Relaxed structures: NaNiO2

Biaxial strain was applied to NaNiO2 in the (001) plane. Positive strain is tensile. Indices refer to the conventional cell of the ordered crystal (P21/c). The atoms and the rest of the lattice relaxed, so that the only stress is the imposed one.

NaNiO2 (P21/c), spin-polarized, relaxed in PBEsol (VASP):
{"group": "P2_1/c", "cell": {"a": 5.403, "b": 3.006, "c": 5.036, "beta": 106.9}, "sites": [["Na", "2b", 0.5, 0, 0], ["Ni", "2c", 0, 0, 0.5], ["O", "4e", 0.1903, 0.5422, 0.7352]]}

NaNiO2 (P21/c), +1% biaxial strain in the (001) plane, spin-polarized, relaxed in PBEsol (VASP):
{"group": "P2_1/c", "cell": {"a": 5.457, "b": 3.036, "c": 5.007, "beta": 107.21}, "sites": [["Na", "2b", 0.5, 0, 0], ["Ni", "2c", 0, 0, 0.5], ["O", "4e", 0.1894, 0.5444, 0.7367]]}

NaNiO2 (P21/c), +2% biaxial strain in the (001) plane, spin-polarized, relaxed in PBEsol (VASP):
{"group": "P2_1/c", "cell": {"a": 5.511, "b": 3.066, "c": 4.979, "beta": 107.62}, "sites": [["Na", "2b", 0.5, 0, 0], ["Ni", "2c", 0, 0, 0.5], ["O", "4e", 0.1885, 0.546, 0.7382]]}

NaNiO2 (P21/c), +3% biaxial strain in the (001) plane, spin-polarized, relaxed in PBEsol (VASP):
{"group": "P2_1/c", "cell": {"a": 5.565, "b": 3.096, "c": 4.955, "beta": 108.1}, "sites": [["Na", "2b", 0.5, 0, 0], ["Ni", "2c", 0, 0, 0.5], ["O", "4e", 0.1876, 0.5476, 0.7399]]}

NaNiO2 (P21/c), +3% biaxial strain in the (001) plane, other dimensions held, spin-polarized, relaxed in PBEsol (VASP):
{"group": "P2_1/c", "cell": {"a": 5.565, "b": 3.096, "c": 5.049, "beta": 107.38}, "sites": [["Na", "2b", 0.5, 0, 0], ["Ni", "2c", 0, 0, 0.5], ["O", "4e", 0.1856, 0.5514, 0.7378]]}
